Fe6CdGe6 (Cmcm)

The starting structure is that of YFe6Ge6 (Cmcm), with Y replaced by Cd.

VASP relaxed the atoms and the lattice in PBE, with PBE PAW potentials (Fe_pv, Ge_d, Cd), a 520 eV cutoff, Gaussian smearing of 0.1 eV and 4×4×5 k-points along the computed cell's own vectors. The spins are collinear and spin–orbit coupling is left out, so no moment has an orbital part. An atom's moment is the part within a sphere round it, so the atoms' moments needn't add up to the cell's. In a test, such moments on V to Ni lay typically 0.2 to 0.4 μB from measured ordered moments. In a test, a search of spin orders like the one below ended with antiparallel spins for three in four known antiferromagnets, and with parallel ones for seven in eight ferromagnets.

Computing times, on virtual CPUs of a shared Intel Xeon server
Method | k-points | Work | Runs | Total CPU time
PBE (VASP) | 4×4×5 | 1 cell of 26 atoms, relaxed | 4 | 11 h
A total includes any relaxation, mostly from another method's geometry, and further runs for band edges, spin states, other properties or references, whose cells and meshes can differ.

The PBE formation energy is against the pure elements, each relaxed by the same method, and has no fitted corrections. In a test on known compounds, such values lay typically 0.05 eV per atom from measured enthalpies, and over 0.18 in one case of ten. It doesn't show whether the crystal is stable against other compounds.

Property | Method and value
Net spin moment of the 26-atom cell | PBE gives 21.52 μB
Formation energy | PBE gives −0.031 eV/atom
Volume | PBE gives 14.06 Å³ per atom

In PBE the state given has parallel spins, and no gap or one of under 0.1 eV. Its spins started with sizes of 3 μB on Fe. The crystal was first relaxed from a start with parallel spins, and two other patterns of signs were then tried at that geometry. The first state is the one given. The nearest other had antiparallel spins that don't cancel, with a net moment of 16.83 μB for this cell, and lay 27 meV per atom of Fe above it. An order that wasn't tried may lie lower. The relaxation kept the symmetry of the atoms and their starting spins. Any distortions of under 0.02 Å were then averaged out.

The crystal is orthorhombic (Cmcm). Its 26-atom cell in extended XYZ format, in Å:
26
Lattice="4.057 -8.8367 0 4.057 8.8367 0 0 0 5.0968" pbc="T T T"
Fe 2.029 -4.418 2.548
Fe 2.029 4.418 2.548
Fe 2.029 -4.418 0
Fe 2.029 4.418 0
Fe 6.081 0 2.548
Fe 6.081 0 0
Fe 2.033 0 2.548
Fe 2.033 0 0
Fe 6.081 2.206 3.823
Fe 6.081 -2.206 1.274
Fe 2.033 -2.206 1.274
Fe 2.033 2.206 3.823
Ge 4.057 -8.095 3.823
Ge 4.057 8.095 1.274
Ge 4.057 0.727 3.823
Ge 4.057 -0.727 1.274
Ge 4.057 -5.121 3.823
Ge 4.057 5.121 1.274
Ge 4.057 3.643 3.823
Ge 4.057 -3.643 1.274
Ge 5.344 2.203 1.274
Ge 5.344 -2.203 3.823
Ge 2.77 -2.203 3.823
Ge 2.77 2.203 1.274
Cd 4.057 -6.606 1.274
Cd 4.057 6.606 3.823

Spin moments in μB, in the same order of atoms:
PBE: 1.94 1.94 1.94 1.94 1.90 1.90 1.90 1.90 1.91 1.91 1.91 1.91 −0.07 −0.07 −0.07 −0.07 −0.07 −0.07 −0.08 −0.08 −0.10 −0.10 −0.10 −0.10 −0.01 −0.01